Crystal record: CaCd2Zn2S5 (R3m)

CaCd2Zn2S5 was derived from MgCd2Zn2Te5 (R3m; itself made from CdTe by substitution) by replacing Mg by Ca, then replacing Te by S.

The geometry is from HSE06 (our DFT code, 420 eV cutoff) under symmetry constraints. Values from r2SCAN (our DFT code) and the machine-learned potential PET-OMAD-S follow a separate relaxation.

Computing times, on virtual CPUs of a shared AMD EPYC server
Method | k-points | One run
HSE06 (our DFT code) | 4×4×4 | 1.7 min on 2 CPUs
r2SCAN (our DFT code) | 8×8×8 | 2.7 min on 1 CPU
LAK (VASP) | 8×8×8 | not given
RS-DDH (VASP) | 4×4×4 | not given
PET-OMAD-S | n/a | under 1 s on 1 CPU
One run is the wall time to compute the 10-atom cell from scratch, at fixed geometry with those k-points, plus any analysis of its bands, orbitals and charges, which differs between methods. One run of RS-DDH (VASP) leaves out the run for its permittivity. Semilocal runs correct the energies, forces and stresses of HSE06 (our DFT code) for a coarse k-mesh, and a single run's time leaves them out.

A machine-learned potential finds that this structure, once disturbed, distorts and gains at least 24 meV per atom. The formation energy's elemental references include the S8 molecule. The HSE06 k-mesh is coarse, which can put its gap about 0.05 eV off.

The crystal is trigonal (R3m). Its primitive cell in extended XYZ format, in Å:
10
Lattice="0 -2.031 -3.5177 0 -4.0619 0 -16.9355 2.031 1.1726" pbc="T T T"
Ca -13.519 -2.031 -1.173
Zn -0.09 0 0
Zn -10.046 0 0
Cd -6.794 -4.062 -2.345
Cd -3.32 -2.031 -1.173
S -14.683 -4.062 -2.345
S -10.768 -2.031 -1.173
S -7.715 0 0
S -4.261 -4.062 -2.345
S -0.78 -2.031 -1.173

At 0 K, HSE06 finds no imaginary vibration at the zone centre, though PBEsol in our DFT code finds it unstable against strain.

Band gap (eV): HSE06 gives 2.42, r2SCAN gives 1.84
Formation energy (eV/atom): HSE06 gives −1.051, r2SCAN gives −1.094, PET-OMAD-S gives −0.903
Volume per atom (Å³): HSE06 gives 24.20, r2SCAN gives 23.94, PET-OMAD-S gives 23.36
Harmonic-mean electron mass (m_e): r2SCAN gives 0.197

In HSE06 the gap is direct. Local-orbital LDA in the program CP2K disagrees on the band gap, giving 1.16 eV. The hybrid RS-DDH in the program VASP disagrees on the band gap, giving 3.06 eV.